Relaxed structures: C3H3N7S3

In C3H3N7S3, every N atom was replaced by P, As or Sb. Each began in the structure of C3H3N7S3, and the atoms and the lattice relaxed within its symmetry.

C3H3N7S3 (P-1), relaxed in HSE06+D3(BJ) (our DFT code):
{"group": "P-1", "cell": {"a": 5.079, "b": 9.512, "c": 10.159, "alpha": 112.57, "beta": 93.15, "gamma": 100.81}, "sites": [["C", "2i", 0.0155, 0.2234, 0.6992], ["C", "2i", 0.1411, 0.8274, 0.5135], ["C", "2i", 0.3273, 0.8578, 0.644], ["H", "2i", 0.2448, 0.9204, 0.7407], ["H", "2i", 0.417, 0.2143, 0.644], ["H", "2i", 0.4703, 0.0792, 0.3563], ["N", "2i", 0.0664, 0.2569, 0.8433], ["N", "2i", 0.1164, 0.1726, 0.4817], ["N", "2i", 0.1275, 0.7229, 0.089], ["N", "2i", 0.214, 0.2048, 0.618], ["N", "2i", 0.2153, 0.7963, 0.3801], ["N", "2i", 0.2825, 0.7011, 0.0144], ["N", "2i", 0.3791, 0.2881, 0.233], ["S", "2i", 0.2356, 0.1103, 0.1207], ["S", "2i", 0.298, 0.4485, 0.2376], ["S", "2i", 0.3555, 0.6692, 0.6371]]}

C3H3N7S3 (P-1), relaxed in rev-vdW-DF2 (CP2K):
{"group": "P-1", "cell": {"a": 5.096, "b": 9.369, "c": 10.143, "alpha": 113.79, "beta": 92.94, "gamma": 100.65}, "sites": [["C", "2i", 0.0214, 0.2238, 0.703], ["C", "2i", 0.1349, 0.8283, 0.5138], ["C", "2i", 0.3198, 0.8577, 0.6452], ["H", "2i", 0.2342, 0.9186, 0.745], ["H", "2i", 0.4293, 0.214, 0.6468], ["H", "2i", 0.476, 0.0758, 0.3519], ["N", "2i", 0.0706, 0.259, 0.8496], ["N", "2i", 0.1258, 0.1716, 0.4809], ["N", "2i", 0.1284, 0.7169, 0.0822], ["N", "2i", 0.2113, 0.7969, 0.378], ["N", "2i", 0.2233, 0.2049, 0.6208], ["N", "2i", 0.2806, 0.6899, 0.9999], ["N", "2i", 0.3699, 0.2898, 0.2353], ["S", "2i", 0.2308, 0.1027, 0.1154], ["S", "2i", 0.275, 0.4558, 0.2471], ["S", "2i", 0.3557, 0.6607, 0.6316]]}

C3H3P7S3 (P-1), relaxed in rVV10 (our DFT code):
{"group": "P-1", "cell": {"a": 6.264, "b": 9.096, "c": 10.353, "alpha": 101.47, "beta": 95.74, "gamma": 99.49}, "sites": [["C", "2i", 0.0743, 0.2497, 0.7067], ["C", "2i", 0.1099, 0.8531, 0.5565], ["C", "2i", 0.2873, 0.8768, 0.6697], ["H", "2i", 0.235, 0.9066, 0.768], ["H", "2i", 0.4316, 0.9608, 0.6637], ["H", "2i", 0.4528, 0.2064, 0.653], ["P", "2i", 0.0836, 0.3002, 0.887], ["P", "2i", 0.1668, 0.1613, 0.4304], ["P", "2i", 0.1738, 0.8393, 0.392], ["P", "2i", 0.2429, 0.6217, 0.1373], ["P", "2i", 0.293, 0.2428, 0.2546], ["P", "2i", 0.3093, 0.3087, 0.6287], ["P", "2i", 0.3434, 0.5291, 0.9466], ["S", "2i", 0.1473, 0.4361, 0.2618], ["S", "2i", 0.2407, 0.0693, 0.102], ["S", "2i", 0.3754, 0.6848, 0.6537]]}

C3H3P7S3 (P-1), relaxed in r2SCAN+rVV10 (our DFT code):
{"group": "P-1", "cell": {"a": 6.228, "b": 8.766, "c": 10.177, "alpha": 101.38, "beta": 96.02, "gamma": 100.14}, "sites": [["C", "2i", 0.086, 0.2323, 0.7116], ["C", "2i", 0.1145, 0.8584, 0.5542], ["C", "2i", 0.2925, 0.8757, 0.6675], ["H", "2i", 0.239, 0.8986, 0.767], ["H", "2i", 0.4374, 0.9655, 0.6669], ["H", "2i", 0.4619, 0.1834, 0.6375], ["P", "2i", 0.0822, 0.2989, 0.8903], ["P", "2i", 0.1601, 0.1603, 0.4321], ["P", "2i", 0.1642, 0.8643, 0.3879], ["P", "2i", 0.2391, 0.6178, 0.1437], ["P", "2i", 0.2953, 0.2417, 0.2577], ["P", "2i", 0.3209, 0.2956, 0.6351], ["P", "2i", 0.3433, 0.5312, 0.9504], ["S", "2i", 0.1332, 0.431, 0.2597], ["S", "2i", 0.2532, 0.0642, 0.1047], ["S", "2i", 0.38, 0.6793, 0.6423]]}

C3H3P7S3 (P-1), relaxed in HSE06+D3(BJ) (our DFT code):
{"group": "P-1", "cell": {"a": 6.161, "b": 8.529, "c": 9.979, "alpha": 101.44, "beta": 95.67, "gamma": 100.99}, "sites": [["C", "2i", 0.0944, 0.2234, 0.7158], ["C", "2i", 0.1143, 0.8562, 0.5526], ["C", "2i", 0.292, 0.87, 0.6676], ["H", "2i", 0.2361, 0.8924, 0.7684], ["H", "2i", 0.4397, 0.9638, 0.6693], ["H", "2i", 0.4674, 0.1719, 0.6314], ["P", "2i", 0.0812, 0.296, 0.8953], ["P", "2i", 0.1593, 0.8735, 0.3855], ["P", "2i", 0.1626, 0.1648, 0.4342], ["P", "2i", 0.2416, 0.6231, 0.1462], ["P", "2i", 0.3014, 0.2462, 0.257], ["P", "2i", 0.3339, 0.2924, 0.642], ["P", "2i", 0.3457, 0.5325, 0.9495], ["S", "2i", 0.1291, 0.433, 0.2588], ["S", "2i", 0.2627, 0.0642, 0.1016], ["S", "2i", 0.3733, 0.6695, 0.6395]]}

C3H3P7S3 (P-1), relaxed in rev-vdW-DF2 (CP2K):
{"group": "P-1", "cell": {"a": 6.238, "b": 8.846, "c": 10.158, "alpha": 101.18, "beta": 95.25, "gamma": 101.45}, "sites": [["C", "2i", 0.0753, 0.2381, 0.7084], ["C", "2i", 0.114, 0.8598, 0.559], ["C", "2i", 0.289, 0.876, 0.6736], ["H", "2i", 0.2309, 0.8924, 0.7734], ["H", "2i", 0.437, 0.9687, 0.6768], ["H", "2i", 0.4529, 0.1918, 0.6448], ["P", "2i", 0.0791, 0.2947, 0.8902], ["P", "2i", 0.1632, 0.1559, 0.4275], ["P", "2i", 0.1767, 0.8575, 0.3916], ["P", "2i", 0.2479, 0.6255, 0.1402], ["P", "2i", 0.2996, 0.2462, 0.2534], ["P", "2i", 0.3152, 0.3011, 0.6305], ["P", "2i", 0.3475, 0.5301, 0.9442], ["S", "2i", 0.137, 0.4357, 0.2575], ["S", "2i", 0.2612, 0.0708, 0.0969], ["S", "2i", 0.3733, 0.6793, 0.6397]]}
